Relaxed structures: SrZnGa

Films of SrZnGa with (11-20) faces were cut to different thicknesses. Each has the bulk's composition, and bare surfaces. The in-plane lattice was held at the bulk's, and all atoms relaxed.

SrZnGa (P63/mmc), relaxed in r2SCAN:
{"group": "P6_3/mmc", "cell": {"a": 4.44, "c": 8.872}, "sites": [["Ga", "2d", "1/3", "2/3", 0.75], ["Sr", "2a", 0, 0, 0], ["Zn", "2c", "1/3", "2/3", 0.25]]}

The (11-20) surface of SrZnGa (P63/mmc), 4.5 Å film, relaxed in r2SCAN:
12
Lattice="8.8757 0 0 0 7.6897 0 0 0 15.272" pbc="T T F"
Sr 0 3.845 6.45
Sr 4.438 3.845 6.45
Ga 2.219 1.28 6.616
Ga 6.657 6.409 6.616
Zn 6.657 1.173 6.685
Zn 2.219 6.517 6.685
Zn 2.219 2.672 8.587
Zn 6.657 5.018 8.587
Ga 6.657 2.565 8.656
Ga 2.219 5.125 8.656
Sr 0 0 8.822
Sr 4.438 0 8.822

The (11-20) surface of SrZnGa (P63/mmc), 4.5 Å film, relaxed in PBEsol:
12
Lattice="8.2205 0 0 0 7.7849 0 0 0 15.272" pbc="T T F"
Sr 0 3.892 6.4
Sr 4.11 3.892 6.4
Ga 2.055 1.291 6.583
Ga 6.165 6.494 6.583
Zn 6.165 1.186 6.678
Zn 2.055 6.599 6.678
Zn 2.055 2.706 8.593
Zn 6.165 5.079 8.593
Ga 6.165 2.602 8.689
Ga 2.055 5.183 8.689
Sr 0 0 8.872
Sr 4.11 0 8.872

The (11-20) surface of SrZnGa (P63/mmc), 6.8 Å film, relaxed in r2SCAN:
18
Lattice="8.8757 0 0 0 7.6897 0 0 0 17.544" pbc="T T F"
Ga 2.219 1.306 6.63
Sr 0 3.845 6.567
Sr 4.438 3.845 6.567
Ga 6.657 6.384 6.63
Zn 6.657 1.187 6.671
Zn 2.219 6.502 6.671
Sr 0 0 8.772
Sr 4.438 0 8.772
Zn 2.219 2.594 8.772
Ga 6.657 2.588 8.772
Ga 2.219 5.101 8.772
Zn 6.657 5.095 8.772
Zn 6.657 1.187 10.872
Ga 2.219 1.306 10.914
Ga 6.657 6.384 10.914
Zn 2.219 6.502 10.872
Sr 0 3.845 10.977
Sr 4.438 3.845 10.977

The (11-20) surface of SrZnGa (P63/mmc), 6.8 Å film, relaxed in PBEsol:
18
Lattice="8.2205 0 0 0 7.7849 0 0 0 17.544" pbc="T T F"
Sr 0 3.892 6.458
Sr 4.11 3.892 6.458
Zn 6.165 1.218 6.608
Ga 2.055 1.291 6.566
Ga 6.165 6.494 6.566
Zn 2.055 6.567 6.608
Sr 0 0 8.772
Sr 4.11 0 8.772
Zn 2.055 2.61 8.772
Ga 6.165 2.616 8.772
Ga 2.055 5.169 8.772
Zn 6.165 5.175 8.772
Zn 6.165 1.218 10.936
Zn 2.055 6.567 10.936
Ga 2.055 1.291 10.978
Ga 6.165 6.494 10.978
Sr 0 3.892 11.086
Sr 4.11 3.892 11.086

The (11-20) surface of SrZnGa (P63/mmc), 9.1 Å film, relaxed in r2SCAN:
24
Lattice="8.8757 0 0 0 7.6897 0 0 0 19.8159" pbc="T T F"
Ga 2.219 1.349 6.573
Sr 0 3.845 6.558
Sr 4.438 3.845 6.558
Ga 6.657 6.341 6.573
Zn 6.657 1.098 6.795
Zn 2.219 6.591 6.795
Ga 6.657 2.63 8.742
Ga 2.219 5.06 8.742
Zn 2.219 2.519 8.829
Zn 6.657 5.17 8.829
Sr 0 0 8.865
Sr 4.438 0 8.865
Zn 6.657 1.325 10.987
Sr 0 3.845 10.951
Sr 4.438 3.845 10.951
Zn 2.219 6.364 10.987
Ga 2.219 1.215 11.074
Ga 6.657 6.475 11.074
Zn 2.219 2.747 13.021
Zn 6.657 4.943 13.021
Ga 6.657 2.496 13.243
Ga 2.219 5.193 13.243
Sr 0 0 13.258
Sr 4.438 0 13.258

The (11-20) surface of SrZnGa (P63/mmc), 9.1 Å film, relaxed in PBEsol:
24
Lattice="8.2205 0 0 0 7.7849 0 0 0 19.8159" pbc="T T F"
Ga 2.055 1.338 6.505
Sr 0 3.892 6.465
Sr 4.11 3.892 6.465
Ga 6.165 6.447 6.505
Zn 6.165 1.127 6.713
Zn 2.055 6.658 6.713
Ga 6.165 2.639 8.709
Ga 2.055 5.146 8.709
Zn 2.055 2.578 8.783
Zn 6.165 5.207 8.783
Sr 0 0 8.855
Sr 4.11 0 8.855
Zn 6.165 1.315 11.032
Sr 0 3.892 10.961
Sr 4.11 3.892 10.961
Zn 2.055 6.47 11.032
Ga 2.055 1.254 11.107
Ga 6.165 6.531 11.107
Zn 2.055 2.766 13.103
Zn 6.165 5.019 13.103
Ga 6.165 2.555 13.311
Ga 2.055 5.23 13.311
Sr 0 0 13.351
Sr 4.11 0 13.351
